Monoclinic TlRbLi2TeSe from first principles

TlRbLi2TeSe was built from CsRbLi2Te2 (P4mm) by replacing Cs by Tl, then making a 2 + 2 superlattice of Te and Se (100) planes (on the ordered crystal's own axes).

How was it computed?
We optimised the atoms and lattice with plane-wave PBEsol in VASP, keeping the symmetry. We then ran the hybrid HSE06 (VASP) on the result.

Computing times, on virtual CPUs of a shared AMD EPYC server
Method | k-points | One run
PBEsol (VASP) | 6×4×3 | not given
r2SCAN-L (VASP) | 6×4×3 | not given
r2SCAN (GPAW) | 6×4×3 | 7 min on 4 CPUs
CAM-B3LYP (VASP) | 3×2×2 | not given
HSE06 (VASP) | 3×2×2 | not given
One run is the wall time to compute the 12-atom cell from scratch, at fixed geometry with those k-points, plus any analysis of its bands, orbitals and charges, which differs between methods.

Spin-orbit coupling is left out of the properties listed below, though the crystal holds Te and Tl.

Where are the atoms?
data_TlRbLi2TeSe
_symmetry_space_group_name_H-M 'Pm'
_symmetry_Int_Tables_number 6
_cell_length_a 7.72
_cell_length_b 4.605
_cell_length_c 9.202
_cell_angle_alpha 90
_cell_angle_beta 90.04
_cell_angle_gamma 90
loop_
_atom_site_label
_atom_site_fract_x
_atom_site_fract_y
_atom_site_fract_z
Li1 0.3289 0 0.7469
Li2 0.3383 0 0.2521
Li3 0.3275 0.5 0.9845
Li4 0.3403 0.5 0.5138
Rb1 0.7082 0.5 0.7729
Rb2 0.68 0.5 0.2263
Se1 0.4738 0 0.9976
Te1 0.5441 0 0.5026
Se2 0.1521 0.5 0.7454
Te2 0.133 0.5 0.2559
Tl1 0.0548 0 0.9924
Tl2 0.0122 0 0.5095

What does the calculation predict?
Band gap (eV): PBEsol gives 1.49, HSE06 gives 2.09
Formation energy (eV/atom): PBEsol gives −0.916
Volume per atom (Å³): PBEsol gives 27.26

In PBEsol the gap is indirect; the valence edge is mainly Te p, Se p and Tl s; the conduction edge is mainly Tl p. CAM-B3LYP typically makes a semiconductor's gap 2.5 eV too wide. The hybrid CAM-B3LYP in the program VASP disagrees on the band gap, giving 4.50 eV.

What is known of its stability?
At 0 K, the machine-learned potential MACE-MPA-0 finds no imaginary vibration in a supercell of 48 atoms.